ZnTiTeO6 (Cm)

This crystal was derived from ZnTiWO6 (Cm; itself made from CaV2O6 by substitution) by replacing W by Te.

How was it computed?
The geometry is from LDA (VASP, 520 eV cutoff) under symmetry constraints. Single-point runs followed with r2SCAN (VASP). Values from the machine-learned potential MACE-MPA-0 follow a separate relaxation.

Computing times, on virtual CPUs of a shared server
Method | k-points | One run
LDA (VASP) | 7×7×4 | 3.9 min on 1 CPU
r2SCAN (VASP) | 7×7×4 | 6 min on 4 CPUs
MACE-MPA-0 | n/a | under 1 s on 1 CPU
One run is the wall time to compute the 9-atom cell from scratch, at fixed geometry with those k-points, plus any analysis of its bands, orbitals and charges, which differs between methods.

A machine-learned potential finds that this structure, once disturbed, distorts and gains at least 13 meV per atom. Spin-orbit coupling is left out of the properties listed below, though the crystal holds Te. In LDA, the valence edge lies off the points of symmetry and was only roughly located, which at times puts the hole mass 10% or more off.

Where are the atoms?
data_ZnTiTeO6
_symmetry_space_group_name_H-M 'Cm'
_symmetry_Int_Tables_number 8
_cell_length_a 9.589
_cell_length_b 3.746
_cell_length_c 6.347
_cell_angle_alpha 90
_cell_angle_beta 116.06
_cell_angle_gamma 90
loop_
_atom_site_label
_atom_site_fract_x
_atom_site_fract_y
_atom_site_fract_z
O1 0.295 0 0.4347
O2 0.6966 0 0.5664
O3 0.653 0 0.0876
O4 0.9953 0 0.307
O5 0.3502 0 0.9118
O6 0.0119 0 0.7065
Ti1 0.8129 0 0.3528
Zn1 0.0081 0 0.0073
Te1 0.1769 0 0.6258

What is known of its stability?
At 0 K, MACE-MPA-0 finds it unstable, with imaginary vibration at the zone centre (down to 103i cm⁻¹).

What does the calculation predict?
Band gap (eV): LDA gives 1.63, r2SCAN gives 2.18
Formation energy (eV/atom): LDA gives −2.029
Volume per atom (Å³): LDA gives 11.38, MACE-MPA-0 gives 12.30
Harmonic-mean electron mass (m_e): LDA gives 0.495
Harmonic-mean hole mass (m_e): LDA gives 1.46

In LDA the gap is indirect; the valence edge is mainly O p and Zn d; the conduction edge is mainly O p and Te s.